Relaxed structures: Sn5S8Se2

In Sn5S8Se2, one Sn atom in 15 (site 1 of 3) was replaced by Ge or Bi. All runs used one cell of 45 atoms, in which the atoms and the lattice relaxed.

Ge substituting for Sn (site 1 of 3) in Sn5S8Se2 (P-3m1), 1 in 15, relaxed in r2SCAN+D3(BJ):
{"group": "P31m", "cell": {"a": 6.368, "c": 30.032}, "sites": [["Ge", "1a", 0, 0, 0.4019], ["S", "3c", 0, 0.3169, 0.3551], ["S", "3c", 0, 0.3328, 0.1486], ["S", "3c", 0, 0.3333, 0.9516], ["S", "3c", 0, 0.3343, 0.5491], ["S", "3c", 0, 0.6666, 0.0486], ["S", "3c", 0, 0.6668, 0.8518], ["S", "3c", 0, 0.6673, 0.6461], ["S", "3c", 0, 0.6831, 0.4486], ["Se", "3c", 0, 0.3335, 0.7493], ["Se", "3c", 0, 0.6658, 0.2512], ["Sn", "1a", 0, 0, 0.0001], ["Sn", "1a", 0, 0, 0.1975], ["Sn", "1a", 0, 0, 0.5973], ["Sn", "1a", 0, 0, 0.8031], ["Sn", "2b", "1/3", "2/3", 0.0001], ["Sn", "2b", "1/3", "2/3", 0.1972], ["Sn", "2b", "1/3", "2/3", 0.4019], ["Sn", "2b", "1/3", "2/3", 0.5977], ["Sn", "2b", "1/3", "2/3", 0.8032]]}

Ge substituting for Sn (site 1 of 3) in Sn5S8Se2 (P-3m1), 1 in 15, relaxed in rVV10:
{"group": "P31m", "cell": {"a": 6.519, "c": 29.398}, "sites": [["Ge", "1a", 0, 0, 0.5981], ["S", "3c", 0, 0.3179, 0.647], ["S", "3c", 0, 0.3323, 0.8532], ["S", "3c", 0, 0.3333, 0.0501], ["S", "3c", 0, 0.3349, 0.4535], ["S", "3c", 0, 0.6665, 0.9492], ["S", "3c", 0, 0.6667, 0.146], ["S", "3c", 0, 0.6677, 0.3526], ["S", "3c", 0, 0.6821, 0.5494], ["Se", "3c", 0, 0.3334, 0.2529], ["Se", "3c", 0, 0.665, 0.7462], ["Sn", "1a", 0, 0, 0.1967], ["Sn", "1a", 0, 0, 0.4035], ["Sn", "1a", 0, 0, 0.8021], ["Sn", "1a", 0, 0, 0.9996], ["Sn", "2b", "1/3", "2/3", 0.1966], ["Sn", "2b", "1/3", "2/3", 0.403], ["Sn", "2b", "1/3", "2/3", 0.5981], ["Sn", "2b", "1/3", "2/3", 0.8026], ["Sn", "2b", "1/3", "2/3", 0.9997]]}

Ge substituting for Sn (site 1 of 3) in Sn5S8Se2 (P-3m1), 1 in 15, relaxed in HSE06+D3(BJ):
{"group": "P31m", "cell": {"a": 6.302, "c": 28.95}, "sites": [["Ge", "1a", 0, 0, 0.4016], ["S", "3c", 0, 0.3166, 0.3535], ["S", "3c", 0, 0.3324, 0.1474], ["S", "3c", 0, 0.3333, 0.9502], ["S", "3c", 0, 0.3347, 0.5477], ["S", "3c", 0, 0.6666, 0.05], ["S", "3c", 0, 0.6667, 0.8532], ["S", "3c", 0, 0.6676, 0.6477], ["S", "3c", 0, 0.6835, 0.4496], ["Se", "3c", 0, 0.3333, 0.7475], ["Se", "3c", 0, 0.6652, 0.2531], ["Sn", "1a", 0, 0, 0.0001], ["Sn", "1a", 0, 0, 0.198], ["Sn", "1a", 0, 0, 0.5973], ["Sn", "1a", 0, 0, 0.8031], ["Sn", "2b", "1/3", "2/3", 0.0001], ["Sn", "2b", "1/3", "2/3", 0.1974], ["Sn", "2b", "1/3", "2/3", 0.4016], ["Sn", "2b", "1/3", "2/3", 0.5978], ["Sn", "2b", "1/3", "2/3", 0.803]]}

Bi substituting for Sn (site 1 of 3) in Sn5S8Se2 (P-3m1), 1 in 15, relaxed in r2SCAN+D3(BJ):
{"group": "P31m", "cell": {"a": 6.421, "c": 30.063}, "sites": [["Bi", "1a", 0, 0, 0.4014], ["S", "3c", 0, 0.3326, 0.551], ["S", "3c", 0, 0.3334, 0.952], ["S", "3c", 0, 0.3338, 0.1474], ["S", "3c", 0, 0.353, 0.3512], ["S", "3c", 0, 0.6465, 0.4512], ["S", "3c", 0, 0.6662, 0.6472], ["S", "3c", 0, 0.6666, 0.8522], ["S", "3c", 0, 0.6667, 0.0482], ["Se", "3c", 0, 0.3333, 0.7504], ["Se", "3c", 0, 0.6673, 0.2493], ["Sn", "1a", 0, 0, 0.0001], ["Sn", "1a", 0, 0, 0.1955], ["Sn", "1a", 0, 0, 0.5992], ["Sn", "1a", 0, 0, 0.8039], ["Sn", "2b", "1/3", "2/3", 0.0001], ["Sn", "2b", "1/3", "2/3", 0.1958], ["Sn", "2b", "1/3", "2/3", 0.4012], ["Sn", "2b", "1/3", "2/3", 0.5989], ["Sn", "2b", "1/3", "2/3", 0.8038]]}

Bi substituting for Sn (site 1 of 3) in Sn5S8Se2 (P-3m1), 1 in 15, relaxed in rVV10:
{"group": "P31m", "cell": {"a": 6.571, "c": 29.425}, "sites": [["Bi", "1a", 0, 0, 0.4017], ["S", "3c", 0, 0.3332, 0.0498], ["S", "3c", 0, 0.3334, 0.8548], ["S", "3c", 0, 0.3343, 0.6497], ["S", "3c", 0, 0.3538, 0.4535], ["S", "3c", 0, 0.6462, 0.3494], ["S", "3c", 0, 0.6656, 0.1443], ["S", "3c", 0, 0.6666, 0.9497], ["S", "3c", 0, 0.6678, 0.5495], ["Se", "3c", 0, 0.3319, 0.2509], ["Se", "3c", 0, 0.6668, 0.7485], ["Sn", "1a", 0, 0, 0.1943], ["Sn", "1a", 0, 0, 0.5997], ["Sn", "1a", 0, 0, 0.8045], ["Sn", "1a", 0, 0, 0.9997], ["Sn", "2b", "1/3", "2/3", 0.1949], ["Sn", "2b", "1/3", "2/3", 0.4015], ["Sn", "2b", "1/3", "2/3", 0.5993], ["Sn", "2b", "1/3", "2/3", 0.8045], ["Sn", "2b", "1/3", "2/3", 0.9997]]}
